Relaxed structures: CuScO2

One point defect at a time was put into CuScO2: O vacancy; Sc vacancy; Cu vacancy. The perfect cell has 28 atoms. Its lattice was held, and the atoms relaxed.

A neutral O vacancy in CuScO2 (R-3m), 28-atom cell, relaxed in PBEsol (Quantum ESPRESSO):
{"group": "R3", "cell": {"a": 8.469, "c": 16.961}, "sites": [["Cu", "3a", 0, 0, 0.1619], ["Cu", "9b", 0.0502, 0.2504, 0.81], ["Cu", "9b", 0.1507, 0.7176, 0.1404], ["O", "3a", 0, 0, 0.0414], ["O", "9b", 0.0432, 0.2316, 0.9171], ["O", "9b", 0.046, 0.2385, 0.7025], ["O", "9b", 0.1418, 0.7092, 0.2485], ["O", "9b", 0.1515, 0.7128, 0.0316], ["Sc", "3a", 0, 0, 0.6422], ["Sc", "9b", 0.0501, 0.2458, 0.3048], ["Sc", "9b", 0.1433, 0.7106, 0.6466]]}

A neutral Sc vacancy in CuScO2 (R-3m), 28-atom cell, spin-polarized, relaxed in PBEsol (Quantum ESPRESSO):
{"group": "R-3", "cell": {"a": 8.469, "c": 16.961}, "sites": [["Cu", "3a", 0, 0, 0], ["Cu", "18f", 0.0518, 0.4546, 0.3352], ["O", "6c", 0, 0, 0.1075], ["O", "18f", 0.047, 0.2395, 0.7724], ["O", "18f", 0.0562, 0.2708, 0.5653], ["Sc", "18f", 0.0525, 0.2449, 0.1679]]}

A neutral Cu vacancy in CuScO2 (R-3m), 28-atom cell, spin-polarized, relaxed in PBEsol (Quantum ESPRESSO):
{"group": "R-3", "cell": {"a": 8.469, "c": 16.961}, "sites": [["Cu", "18f", 0.0351, 0.2173, 0.6669], ["O", "6c", 0, 0, 0.1088], ["O", "18f", 0.043, 0.2356, 0.5605], ["O", "18f", 0.0474, 0.2376, 0.7732], ["Sc", "3b", 0, 0, 0.5], ["Sc", "18f", 0.0481, 0.2326, 0.1616]]}
